Relaxed structures: Sr2HfTiO6

Hydrostatic pressure was applied to Sr2HfTiO6. The atoms and the lattice relaxed at each pressure.

Sr2HfTiO6 (P4/mmm), at 3 GPa, relaxed in PBEsol (VASP):
{"group": "P4/mmm", "cell": {"a": 5.61, "c": 3.997}, "sites": [["Hf", "1c", 0.5, 0.5, 0], ["O", "1b", 0, 0, 0.5], ["O", "1d", 0.5, 0.5, 0.5], ["O", "4j", 0.2433, 0.2433, 0], ["Sr", "2e", 0, 0.5, 0.5], ["Ti", "1a", 0, 0, 0]]}

Sr2HfTiO6 (P4/mmm), at 6 GPa, relaxed in PBEsol (VASP):
{"group": "P4/mmm", "cell": {"a": 5.582, "c": 3.977}, "sites": [["Hf", "1c", 0.5, 0.5, 0], ["O", "1b", 0, 0, 0.5], ["O", "1d", 0.5, 0.5, 0.5], ["O", "4j", 0.2432, 0.2432, 0], ["Sr", "2e", 0, 0.5, 0.5], ["Ti", "1a", 0, 0, 0]]}

Sr2HfTiO6 (P4/mmm), at 9 GPa, relaxed in PBEsol (VASP):
{"group": "P4/mmm", "cell": {"a": 5.556, "c": 3.958}, "sites": [["Hf", "1c", 0.5, 0.5, 0], ["O", "1b", 0, 0, 0.5], ["O", "1d", 0.5, 0.5, 0.5], ["O", "4j", 0.2432, 0.2432, 0], ["Sr", "2e", 0, 0.5, 0.5], ["Ti", "1a", 0, 0, 0]]}

Sr2HfTiO6 (P4/mmm), at 12 GPa, relaxed in PBEsol (VASP):
{"group": "P4/mmm", "cell": {"a": 5.531, "c": 3.94}, "sites": [["Hf", "1c", 0.5, 0.5, 0], ["O", "1b", 0, 0, 0.5], ["O", "1d", 0.5, 0.5, 0.5], ["O", "4j", 0.2431, 0.2431, 0], ["Sr", "2e", 0, 0.5, 0.5], ["Ti", "1a", 0, 0, 0]]}
